Relaxed structures: AlBN2

A uniaxial stress strained AlBN2 along [100]. Positive strain is tensile. Indices refer to the conventional cell of the ordered crystal (Pm). The atoms and the rest of the lattice relaxed, so that the only stress is the imposed one.

AlBN2 (Pm), relaxed in rVV10 (our DFT code):
{"group": "Pm", "cell": {"a": 3.166, "b": 2.809, "c": 4.592, "beta": 105.32}, "sites": [["Al", "1a", 0.1279, 0, 0.9508], ["B", "1b", 0.4331, 0.5, 0.5018], ["N", "1a", 0.5328, 0, 0.6851], ["N", "1b", 0.236, 0.5, 0.1975]]}

AlBN2 (Pm), -1% uniaxial strain along [100], relaxed in r2SCAN+rVV10 (our DFT code):
{"group": "Pm", "cell": {"a": 3.096, "b": 2.779, "c": 4.434, "beta": 101.62}, "sites": [["Al", "1a", 0.1191, 0, 0.9519], ["B", "1b", 0.4468, 0.5, 0.4995], ["N", "1a", 0.5507, 0, 0.6813], ["N", "1b", 0.2132, 0.5, 0.2025]]}

AlBN2 (Pm), -1% uniaxial strain along [100], relaxed in rVV10 (our DFT code):
{"group": "Pm", "cell": {"a": 3.134, "b": 2.808, "c": 4.599, "beta": 105.19}, "sites": [["Al", "1a", 0.1285, 0, 0.9515], ["B", "1b", 0.4327, 0.5, 0.5015], ["N", "1a", 0.5321, 0, 0.6844], ["N", "1b", 0.2364, 0.5, 0.1977]]}

AlBN2 (Pm), -1% uniaxial strain along [100], relaxed in LDA (SIESTA) (doubtful: it relaxed to a cell whose proportions differ from the given one's by over 8%):
{"group": "Pm", "cell": {"a": 3.065, "b": 2.775, "c": 4.049, "beta": 94.0}, "sites": [["Al", "1a", 0.0978, 0, 0.9529], ["B", "1b", 0.5084, 0.5, 0.4788], ["N", "1a", 0.582, 0, 0.6715], ["N", "1b", 0.1416, 0.5, 0.2319]]}

AlBN2 (Pm), +1% uniaxial strain along [100], relaxed in r2SCAN+rVV10 (our DFT code):
{"group": "Pm", "cell": {"a": 3.158, "b": 2.781, "c": 4.431, "beta": 102.32}, "sites": [["Al", "1a", 0.1194, 0, 0.9502], ["B", "1b", 0.4455, 0.5, 0.5005], ["N", "1a", 0.55, 0, 0.683], ["N", "1b", 0.2148, 0.5, 0.2014]]}

AlBN2 (Pm), +1% uniaxial strain along [100], relaxed in rVV10 (our DFT code):
{"group": "Pm", "cell": {"a": 3.198, "b": 2.81, "c": 4.582, "beta": 105.38}, "sites": [["Al", "1a", 0.127, 0, 0.9501], ["B", "1b", 0.4338, 0.5, 0.502], ["N", "1a", 0.534, 0, 0.6858], ["N", "1b", 0.2349, 0.5, 0.1973]]}

AlBN2 (Pm), +1% uniaxial strain along [100], relaxed in LDA (SIESTA):
{"group": "Pm", "cell": {"a": 3.105, "b": 2.77, "c": 4.29, "beta": 98.88}, "sites": [["Al", "1a", 0.11, 0, 0.9509], ["B", "1b", 0.4632, 0.5, 0.4978], ["N", "1a", 0.5643, 0, 0.6779], ["N", "1b", 0.1922, 0.5, 0.2085]]}

AlBN2 (Pm), +2% uniaxial strain along [100], relaxed in r2SCAN+rVV10 (our DFT code):
{"group": "Pm", "cell": {"a": 3.189, "b": 2.782, "c": 4.433, "beta": 102.74}, "sites": [["Al", "1a", 0.1196, 0, 0.9493], ["B", "1b", 0.4446, 0.5, 0.501], ["N", "1a", 0.5493, 0, 0.684], ["N", "1b", 0.2162, 0.5, 0.2007]]}

AlBN2 (Pm), +2% uniaxial strain along [100], relaxed in rVV10 (our DFT code):
{"group": "Pm", "cell": {"a": 3.229, "b": 2.811, "c": 4.569, "beta": 105.39}, "sites": [["Al", "1a", 0.1259, 0, 0.9494], ["B", "1b", 0.4347, 0.5, 0.5023], ["N", "1a", 0.5355, 0, 0.6863], ["N", "1b", 0.2336, 0.5, 0.1972]]}

AlBN2 (Pm), +2% uniaxial strain along [100], relaxed in rev-vdW-DF2 (VASP):
{"group": "Pm", "cell": {"a": 3.197, "b": 2.796, "c": 4.438, "beta": 102.24}, "sites": [["Al", "1a", 0.1175, 0, 0.9492], ["B", "1b", 0.4468, 0.5, 0.5009], ["N", "1a", 0.5509, 0, 0.6829], ["N", "1b", 0.2145, 0.5, 0.2022]]}

AlBN2 (Pm), +2% uniaxial strain along [100], relaxed in LDA (SIESTA):
{"group": "Pm", "cell": {"a": 3.134, "b": 2.771, "c": 4.302, "beta": 99.52}, "sites": [["Al", "1a", 0.1111, 0, 0.95], ["B", "1b", 0.4603, 0.5, 0.499], ["N", "1a", 0.5626, 0, 0.6792], ["N", "1b", 0.1957, 0.5, 0.207]]}

AlBN2 (Pm), +2% uniaxial strain along [100], other dimensions held, relaxed in r2SCAN+rVV10 (our DFT code):
{"group": "Pm", "cell": {"a": 3.19, "b": 2.78, "c": 4.439, "beta": 102.31}, "sites": [["Al", "1a", 0.1182, 0, 0.9499], ["B", "1b", 0.4454, 0.5, 0.5004], ["N", "1a", 0.55, 0, 0.6833], ["N", "1b", 0.2162, 0.5, 0.2015]]}

AlBN2 (Pm), +2% uniaxial strain along [100], other dimensions held, relaxed in rVV10 (our DFT code):
{"group": "Pm", "cell": {"a": 3.229, "b": 2.809, "c": 4.6, "beta": 105.65}, "sites": [["Al", "1a", 0.1269, 0, 0.9498], ["B", "1b", 0.433, 0.5, 0.502], ["N", "1a", 0.5331, 0, 0.6862], ["N", "1b", 0.2367, 0.5, 0.1972]]}

AlBN2 (Pm), +2% uniaxial strain along [100], other dimensions held, relaxed in LDA (SIESTA):
{"group": "Pm", "cell": {"a": 3.14, "b": 2.769, "c": 4.253, "beta": 98.01}, "sites": [["Al", "1a", 0.106, 0, 0.9505], ["B", "1b", 0.4663, 0.5, 0.4966], ["N", "1a", 0.5673, 0, 0.6774], ["N", "1b", 0.1901, 0.5, 0.2106]]}
